Relaxed structures: NaInSeTe

In NaInSeTe, one Te atom in 8 was replaced by Sb or Bi. All runs used one cell of 32 atoms, in which the atoms and the lattice relaxed.

NaInSeTe (Cc), relaxed in PBEsol:
{"group": "Cc", "cell": {"a": 9.892, "b": 9.924, "c": 7.181, "beta": 130.57}, "sites": [["In", "4a", 0.0271, 0.382, 0.5007], ["Na", "4a", 0, 0.1403, 0.0009], ["Se", "4a", 0.1291, 0.3956, 0.2477], ["Te", "4a", 0.1647, 0.1386, 0.7503]]}

Sb substituting for Te in NaInSeTe (Cc), 1 in 8, spin-polarized, relaxed in PBEsol:
32
Lattice="0.035 9.5559 -0.0636 -0.5958 0.0749 -10.3729 -10.1315 -4.8476 5.2185" pbc="T T T"
Na -3.098 7.713 -8.441
In -2.642 3.386 -7.714
Sb -2.268 0.785 -6.769
Se -2.76 5.67 -6.444
Se -8.265 1.156 -6.318
Te -7.631 6.21 -6.176
Na -5.408 1.396 -6.055
In -5.012 5.93 -5.199
In -10.516 1.249 -5.051
Te -4.849 -1.106 -3.994
Se -5.393 3.65 -4.018
Se -10.636 -1.07 -3.947
Te -10.185 3.757 -3.818
Na -7.898 -1.53 -3.132
Na -2.885 3.54 -2.605
In -7.617 3.652 -2.643
In -2.512 -1.017 -2.513
Te -7.52 1.202 -1.328
Se -7.745 5.821 -1.23
Se -2.804 1.116 -1.094
Te -2.349 6.208 -1.052
In -10.122 -3.732 0.001
In -5.121 1.214 0.062
Na -10.337 1.366 0.072
Na -5.294 6.181 0.098
Te -10.009 -1.402 1.556
Se -5.196 -0.877 1.602
Te -4.679 3.502 1.572
Se -10.225 3.804 1.615
Na -7.6 3.533 2.63
In -7.507 -1.136 2.747
Na -10.159 -3.378 4.516

Bi substituting for Te in NaInSeTe (Cc), 1 in 8, spin-polarized, relaxed in PBEsol:
32
Lattice="-0.0125 9.5657 -0.0029 -0.628 0.0041 -10.5044 -10.0433 -4.7741 5.2238" pbc="T T T"
Se -0.564 3.745 -9.141
Na -3.169 7.619 -8.671
In -2.747 3.348 -7.729
Bi -2.41 0.657 -6.788
Se -2.826 5.692 -6.563
Se -8.233 1.096 -6.452
Te -7.645 6.215 -6.191
Na -5.488 1.662 -5.938
In -5.016 6.016 -5.241
In -10.463 1.225 -5.145
Te -4.728 -1.013 -4.131
Te -10.165 3.722 -3.9
Se -5.36 3.792 -3.942
Na -7.814 -1.459 -3.256
In -2.438 -1.041 -2.553
Na -2.85 3.49 -2.592
In -7.637 3.704 -2.648
Te -7.467 1.225 -1.401
Se -7.787 5.897 -1.291
Se -2.756 1.069 -1.094
Te -2.343 6.171 -1.062
Na -0.039 1.541 -0.501
In -10.078 -3.7 -0.041
In -5.094 1.208 0.045
Na -10.295 1.337 -0.009
Na -5.316 6.113 0.014
Se -5.186 -0.958 1.462
Te -9.936 -1.395 1.554
Te -4.723 3.492 1.584
Se -10.16 3.775 1.552
In -7.427 -1.119 2.728
Na -7.615 3.619 2.745
